Crystal record: LiSbOTe (R3m)

LiSbOTe was built from LiSbOS (R3m; itself made from MgO by substitution) by replacing S by Te.

How was it computed?
VASP relaxed the cell in PBEsol, with PBE PAW potentials (Li_sv, O, Sb, Te), a 520 eV cutoff, Gaussian smearing of 0.02 eV. That geometry also served for the hybrid HSE06@PBE (GPAW) and r2SCAN (VASP). A copy was also relaxed with the machine-learned potential SevenNet-l3i5.

Computing times, on virtual CPUs of a shared server
Method | k-points | One run
PBEsol (VASP) | 10×10×10 | not given
r2SCAN (VASP) | 10×10×10 | not given
HSE06@PBE (GPAW) | 6×6×6 | 11 min on 4 CPUs
SevenNet-l3i5 | n/a | under 1 s on 1 CPU
One run is the wall time to compute the 4-atom cell from scratch, at fixed geometry with those k-points, plus any analysis of its bands, orbitals and charges, which differs between methods.

A machine-learned potential finds that this structure, once disturbed, distorts and gains at least 210 meV per atom. Spin-orbit coupling is left out of the properties listed below, though the crystal holds Te. In PBEsol, the conduction edge lies off the points of symmetry and was only roughly located, which at times puts the electron mass 10% or more off.

Where are the atoms?
The crystal is trigonal, R3m (No. 160, hexagonal axes), with a = 3.767 Å, c = 18.598 Å. Its sites are Li 3a (0, 0, 0.5253); O 3a (0, 0, 0.2511); Te 3a (0, 0, 0.7481); Sb 3a (0, 0, 0.9755).

What is known of its stability?
At 0 K, SevenNet-l3i5 finds it unstable, with imaginary vibration at the zone centre (down to 149i cm⁻¹).

What does the calculation predict?
Property | Method and value
Band gap (eV) | PBEsol gives 0.57, HSE06@PBE gives 1.04, r2SCAN gives 0.91
Formation energy (eV/atom) | PBEsol gives −0.761, SevenNet-l3i5 gives −0.654
Volume per atom (Å³) | PBEsol gives 19.04, SevenNet-l3i5 gives 20.59
Harmonic-mean electron mass (m_e) | PBEsol gives 0.271, r2SCAN gives 0.303
Harmonic-mean hole mass (m_e) | PBEsol gives 0.24, r2SCAN gives 0.27

In PBEsol the gap is indirect; the valence edge is mainly Te p.